Trigonal AuCuSnIn from first principles

AuCuSnIn was built from AuCuSnBi (P3m1; itself made from SnCu by substitution) by replacing Bi by In.

PBE: plane-wave DFT (VASP), gave the structure
PET-MAD-S 1.6: machine-learned potential, relaxed for itself

Computing times, on virtual CPUs of a shared server
Method | k-points | One run
PBE (VASP) | 10×10×7 | 60 s on 1 CPU
PET-MAD-S 1.6 | n/a | under 1 s on 1 CPU
One run is the wall time to compute the 4-atom cell from scratch, at fixed geometry with those k-points, plus any analysis of its bands, orbitals and charges, which differs between methods.

The plasma energy is the unscreened one, from the bands' slopes on the Fermi surface, which was sampled on a fine grid of its own, and not on the k-mesh. It is not the plasmon's energy, which is shifted by transitions between bands. Among metals that have been measured, Drude fits to optical data mostly come within 10% of such values for simple and noble metals. They are up to about 40% lower for transition metals and their compounds, and lower still for strongly correlated ones. The mean over directions is a root mean square. Spin-orbit coupling can matter with Au: in tests on metals with 5d elements, it lowered the plasma energy by 5% typically and 17% at most. The product ρλ of resistivity and mean free path follows from the Fermi surface alone, which was sampled on a fine grid of its own, and not on the k-mesh. It assumes one mean free path λ for all electrons, and gives neither ρ nor λ by itself. The smaller it is, the less resistivity a thin film's or wire's surfaces add. As a guide to real films it is rough: among metals that have been measured, fits to resistivity against thickness match it for some, and are larger for most, at times tenfold. The mean over directions is a harmonic one. Spin-orbit coupling can matter with Au: in tests on W and Pt, it raised ρλ by 10 to 25%.

data_AuCuSnIn
_symmetry_space_group_name_H-M 'P3m1'
_symmetry_Int_Tables_number 156
_cell_length_a 4.291
_cell_length_b 4.291
_cell_length_c 5.326
_cell_angle_alpha 90
_cell_angle_beta 90
_cell_angle_gamma 120
loop_
_atom_site_label
_atom_site_fract_x
_atom_site_fract_y
_atom_site_fract_z
Cu1 0 0 0.9985
Sn1 0.6667 0.3333 0.7741
Au1 0 0 0.4983
In1 0.3333 0.6667 0.2291

At 0 K, PBE finds no imaginary vibration at the zone centre.

Property | PBE | PET-MAD-S 1.6
Formation energy (eV/atom) | −0.126 | −0.109
Volume per atom (Å³) | 21.23 | 20.47
Drude plasma energy (mean over directions), in eV | 7.24 | n/a
Resistivity times mean free path, ρλ (mean over directions), in 10⁻¹⁶ Ω m² | 10.3 | n/a

It has no band gap in PBE.